Relaxed structures: In2GaPAs2

Films of In2GaPAs2 with (100) faces were cut to different thicknesses. Each has the bulk's composition, and bare surfaces. Indices refer to the conventional cell of the ordered crystal (Imm2). The in-plane lattice was held at the bulk's, and all atoms relaxed.

The (100) surface of In2GaPAs2 (Imm2), 4.2 Å film, relaxed in PBE (VASP):
12
Lattice="5.9711 0 0 0 12.6691 0 0 0 15.0994" pbc="T T F"
As 2.692 2 6.194
As 2.692 10.669 6.194
P 2.905 6.335 6.369
Ga 1.67 0 7.22
In 1.738 4.246 7.255
In 1.738 8.423 7.255
In 4.724 2.089 7.845
In 4.724 10.58 7.845
Ga 4.655 6.335 7.879
P 5.89 0 8.73
As 5.678 4.334 8.906
As 5.678 8.335 8.906

The (100) surface of In2GaPAs2 (Imm2), 6.3 Å film, relaxed in PBE (VASP):
18
Lattice="5.9711 0 0 0 12.6691 0 0 0 17.1989" pbc="T T F"
As 2.939 1.961 6.196
As 2.939 10.708 6.196
P 3.137 6.335 6.403
In 1.738 4.238 6.836
In 1.738 8.431 6.836
Ga 1.66 0 6.944
P 5.903 0 8.599
In 4.243 2.039 8.599
As 5.689 4.315 8.599
Ga 4.152 6.335 8.599
As 5.689 8.354 8.599
In 4.243 10.63 8.599
Ga 1.66 0 10.255
In 1.738 4.238 10.363
In 1.738 8.431 10.363
P 3.137 6.335 10.796
As 2.939 1.961 11.003
As 2.939 10.708 11.003

The (100) surface of In2GaPAs2 (Imm2), 8.4 Å film, relaxed in PBE (VASP):
24
Lattice="5.9711 0 0 0 12.6691 0 0 0 19.2983" pbc="T T F"
As 2.916 1.955 6.172
As 2.916 10.714 6.172
P 3.153 6.335 6.404
In 1.803 4.24 6.953
In 1.803 8.429 6.953
Ga 1.717 0 7.075
In 4.361 2.04 8.439
In 4.361 10.629 8.439
Ga 4.271 6.335 8.504
As 5.758 4.321 8.647
As 5.758 8.349 8.647
P 5.967 0 8.702
P 2.981 6.335 10.596
As 2.772 2.014 10.651
As 2.772 10.655 10.651
Ga 1.286 0 10.794
In 1.375 4.294 10.859
In 1.375 8.375 10.859
Ga 4.703 6.335 12.223
In 4.788 2.094 12.345
In 4.788 10.575 12.345
P 0.168 0 12.895
As 5.901 4.379 13.126
As 5.901 8.29 13.126
